Relaxed structures: TiTaCo4Pt2

One point defect at a time was put into TiTaCo4Pt2: Co vacancy (site 4 of 4); Ti-on-Ta antisite; Pt-on-Ta antisite. The perfect cell has 32 atoms. Its lattice was held, and the atoms relaxed.

TiTaCo4Pt2 (Pmm2), spin-polarized, relaxed in r2SCAN (doubtful):
{"group": "Pmm2", "cell": {"a": 3.742, "b": 3.817, "c": 7.296}, "sites": [["Co", "1b", 0, 0.5, 0.2609], ["Co", "1b", 0, 0.5, 0.7376], ["Co", "1c", 0.5, 0, 0.2553], ["Co", "1d", 0.5, 0.5, 0.4935], ["Pt", "1c", 0.5, 0, 0.7404], ["Pt", "1d", 0.5, 0.5, 0.0089], ["Ta", "1a", 0, 0, 0.018], ["Ti", "1a", 0, 0, 0.4854]]}

TiTaCo4Pt2 (Pmm2), spin-polarized, relaxed in r2SCAN+rVV10 (doubtful):
{"group": "Pmm2", "cell": {"a": 3.734, "b": 3.8, "c": 7.267}, "sites": [["Co", "1a", 0, 0, 0.256], ["Co", "1b", 0, 0.5, 0.4932], ["Co", "1d", 0.5, 0.5, 0.2609], ["Co", "1d", 0.5, 0.5, 0.7378], ["Pt", "1a", 0, 0, 0.74], ["Pt", "1b", 0, 0.5, 0.009], ["Ta", "1c", 0.5, 0, 0.0176], ["Ti", "1c", 0.5, 0, 0.4855]]}

A neutral Co vacancy (site 4 of 4) in TiTaCo4Pt2 (Pmm2), 32-atom cell, spin-polarized, relaxed in r2SCAN (doubtful):
{"group": "Fmm2", "cell": {"a": 7.484, "b": 15.268, "c": 14.593}, "sites": [["Co", "4a", 0, 0, 0.259], ["Co", "4a", 0, 0, 0.755], ["Co", "4a", 0, 0, 0.9962], ["Co", "8b", 0.25, 0.25, 0.3728], ["Co", "8c", 0, 0.2489, 0.4941], ["Co", "8c", 0, 0.2497, 0.2537], ["Co", "8d", 0.2417, 0, 0.8685], ["Co", "16e", 0.2497, 0.1262, 0.2537], ["Pt", "8b", 0.25, 0.25, 0.1288], ["Pt", "8d", 0.2494, 0, 0.1309], ["Pt", "16e", 0.2488, 0.1235, 0.9942], ["Ta", "8c", 0, 0.1239, 0.633], ["Ta", "8c", 0, 0.1247, 0.1342], ["Ti", "8c", 0, 0.1262, 0.3689], ["Ti", "8c", 0, 0.1304, 0.8666]]}

A neutral Co vacancy (site 4 of 4) in TiTaCo4Pt2 (Pmm2), 32-atom cell, spin-polarized, relaxed in PBEsol:
{"group": "Fmm2", "cell": {"a": 7.536, "b": 14.943, "c": 14.441}, "sites": [["Co", "4a", 0, 0, 0.2579], ["Co", "4a", 0, 0, 0.7534], ["Co", "4a", 0, 0, 0.9964], ["Co", "8b", 0.25, 0.25, 0.3699], ["Co", "8c", 0, 0.2475, 0.4949], ["Co", "8c", 0, 0.25, 0.7547], ["Co", "8d", 0.2416, 0, 0.8686], ["Co", "16e", 0.2495, 0.1254, 0.2554], ["Pt", "8b", 0.25, 0.25, 0.13], ["Pt", "8d", 0.2494, 0, 0.1304], ["Pt", "16e", 0.2483, 0.1245, 0.9932], ["Ta", "8c", 0, 0.1243, 0.6313], ["Ta", "8c", 0, 0.1249, 0.1327], ["Ti", "8c", 0, 0.1233, 0.3707], ["Ti", "8c", 0, 0.1259, 0.8679]]}

A neutral Co vacancy (site 4 of 4) in TiTaCo4Pt2 (Pmm2), 32-atom cell, spin-polarized, relaxed in r2SCAN+rVV10 (doubtful):
{"group": "Fmm2", "cell": {"a": 7.469, "b": 15.199, "c": 14.535}, "sites": [["Co", "4a", 0, 0, 0.2588], ["Co", "4a", 0, 0, 0.755], ["Co", "4a", 0, 0, 0.9962], ["Co", "8b", 0.25, 0.25, 0.3726], ["Co", "8c", 0, 0.2489, 0.4942], ["Co", "8c", 0, 0.2497, 0.2538], ["Co", "8d", 0.242, 0, 0.8685], ["Co", "16e", 0.2497, 0.1261, 0.254], ["Pt", "8b", 0.25, 0.25, 0.1289], ["Pt", "8d", 0.2495, 0, 0.1308], ["Pt", "16e", 0.2489, 0.1235, 0.9941], ["Ta", "8c", 0, 0.124, 0.6327], ["Ta", "8c", 0, 0.1248, 0.1339], ["Ti", "8c", 0, 0.1258, 0.3691], ["Ti", "8c", 0, 0.1301, 0.8667]]}

A neutral Ti-on-Ta antisite in TiTaCo4Pt2 (Pmm2), 32-atom cell, spin-polarized, relaxed in r2SCAN (doubtful):
{"group": "Fmm2", "cell": {"a": 7.484, "b": 15.268, "c": 14.593}, "sites": [["Co", "8b", 0.25, 0.25, 0.128], ["Co", "8c", 0, 0.1249, 0.1309], ["Co", "8c", 0, 0.125, 0.6302], ["Co", "8c", 0, 0.125, 0.3691], ["Co", "8c", 0, 0.1251, 0.8678], ["Co", "8d", 0.2495, 0, 0.1281], ["Co", "16e", 0.2498, 0.1251, 0.2465], ["Pt", "8b", 0.25, 0.25, 0.3702], ["Pt", "8d", 0.2487, 0, 0.8705], ["Pt", "16e", 0.2473, 0.1243, 0.0045], ["Ta", "4a", 0, 0, 0.5082], ["Ta", "8c", 0, 0.2488, 0.5086], ["Ti", "4a", 0, 0, 0.0092], ["Ti", "4a", 0, 0, 0.244], ["Ti", "4a", 0, 0, 0.7423], ["Ti", "8c", 0, 0.2498, 0.2427]]}

A neutral Ti-on-Ta antisite in TiTaCo4Pt2 (Pmm2), 32-atom cell, spin-polarized, relaxed in PBEsol:
{"group": "Fmm2", "cell": {"a": 7.536, "b": 14.943, "c": 14.441}, "sites": [["Co", "8b", 0.25, 0.25, 0.1301], ["Co", "8c", 0, 0.1248, 0.1302], ["Co", "8c", 0, 0.1249, 0.3705], ["Co", "8c", 0, 0.125, 0.6299], ["Co", "8c", 0, 0.1252, 0.8696], ["Co", "8d", 0.2491, 0, 0.1303], ["Co", "16e", 0.25, 0.125, 0.2447], ["Pt", "8b", 0.25, 0.25, 0.3685], ["Pt", "8d", 0.2483, 0, 0.8689], ["Pt", "16e", 0.2472, 0.1242, 0.0049], ["Ta", "4a", 0, 0, 0.507], ["Ta", "8c", 0, 0.2489, 0.5072], ["Ti", "4a", 0, 0, 0.0078], ["Ti", "4a", 0, 0, 0.2451], ["Ti", "4a", 0, 0, 0.7435], ["Ti", "8c", 0, 0.2497, 0.2438]]}

A neutral Ti-on-Ta antisite in TiTaCo4Pt2 (Pmm2), 32-atom cell, spin-polarized, relaxed in r2SCAN+rVV10 (doubtful):
{"group": "Fmm2", "cell": {"a": 7.469, "b": 15.199, "c": 14.535}, "sites": [["Co", "8b", 0.25, 0.25, 0.1284], ["Co", "8c", 0, 0.1249, 0.1309], ["Co", "8c", 0, 0.1249, 0.6302], ["Co", "8c", 0, 0.125, 0.3692], ["Co", "8c", 0, 0.1251, 0.8679], ["Co", "8d", 0.2494, 0, 0.1284], ["Co", "16e", 0.2498, 0.1251, 0.2463], ["Pt", "8b", 0.25, 0.25, 0.37], ["Pt", "8d", 0.2486, 0, 0.8703], ["Pt", "16e", 0.2472, 0.1243, 0.0046], ["Ta", "4a", 0, 0, 0.508], ["Ta", "8c", 0, 0.2487, 0.5084], ["Ti", "4a", 0, 0, 0.0089], ["Ti", "4a", 0, 0, 0.2441], ["Ti", "4a", 0, 0, 0.7424], ["Ti", "8c", 0, 0.2498, 0.2428]]}

A neutral Pt-on-Ta antisite in TiTaCo4Pt2 (Pmm2), 32-atom cell, spin-polarized, relaxed in r2SCAN (doubtful):
{"group": "Fmm2", "cell": {"a": 7.484, "b": 15.268, "c": 14.593}, "sites": [["Co", "8b", 0.25, 0.25, 0.1294], ["Co", "8c", 0, 0.1237, 0.8672], ["Co", "8c", 0, 0.124, 0.6305], ["Co", "8c", 0, 0.1243, 0.1317], ["Co", "8c", 0, 0.1257, 0.3684], ["Co", "8d", 0.2474, 0, 0.628], ["Co", "16e", 0.2491, 0.1253, 0.2463], ["Pt", "4a", 0, 0, 0.0104], ["Pt", "8b", 0.25, 0.25, 0.3692], ["Pt", "8d", 0.2483, 0, 0.3697], ["Pt", "16e", 0.2481, 0.1258, 0.5048], ["Ta", "4a", 0, 0, 0.5069], ["Ta", "8c", 0, 0.2475, 0.5078], ["Ti", "4a", 0, 0, 0.2462], ["Ti", "4a", 0, 0, 0.7424], ["Ti", "8c", 0, 0.2484, 0.743]]}

A neutral Pt-on-Ta antisite in TiTaCo4Pt2 (Pmm2), 32-atom cell, spin-polarized, relaxed in PBEsol:
{"group": "Fmm2", "cell": {"a": 7.536, "b": 14.943, "c": 14.441}, "sites": [["Co", "8b", 0.25, 0.25, 0.1309], ["Co", "8c", 0, 0.124, 0.8697], ["Co", "8c", 0, 0.1241, 0.6308], ["Co", "8c", 0, 0.1252, 0.3701], ["Co", "8c", 0, 0.1257, 0.13], ["Co", "8d", 0.2483, 0, 0.1296], ["Co", "16e", 0.2494, 0.1249, 0.7447], ["Pt", "4a", 0, 0, 0.0078], ["Pt", "8b", 0.25, 0.25, 0.3679], ["Pt", "8d", 0.2488, 0, 0.3682], ["Pt", "16e", 0.2489, 0.1255, 0.5053], ["Ta", "4a", 0, 0, 0.5068], ["Ta", "8c", 0, 0.2475, 0.5067], ["Ti", "4a", 0, 0, 0.2465], ["Ti", "4a", 0, 0, 0.7438], ["Ti", "8c", 0, 0.2493, 0.2437]]}

A neutral Pt-on-Ta antisite in TiTaCo4Pt2 (Pmm2), 32-atom cell, spin-polarized, relaxed in r2SCAN+rVV10 (doubtful):
{"group": "Fmm2", "cell": {"a": 7.469, "b": 15.199, "c": 14.535}, "sites": [["Co", "8b", 0.25, 0.25, 0.1298], ["Co", "8c", 0, 0.1237, 0.8675], ["Co", "8c", 0, 0.1241, 0.6307], ["Co", "8c", 0, 0.1245, 0.1313], ["Co", "8c", 0, 0.1257, 0.3686], ["Co", "8d", 0.2487, 0, 0.6284], ["Co", "16e", 0.2495, 0.1252, 0.246], ["Pt", "4a", 0, 0, 0.0098], ["Pt", "8b", 0.25, 0.25, 0.369], ["Pt", "8d", 0.2484, 0, 0.3695], ["Pt", "16e", 0.2483, 0.1257, 0.5049], ["Ta", "4a", 0, 0, 0.507], ["Ta", "8c", 0, 0.2476, 0.5076], ["Ti", "4a", 0, 0, 0.2462], ["Ti", "4a", 0, 0, 0.7426], ["Ti", "8c", 0, 0.2489, 0.7431]]}
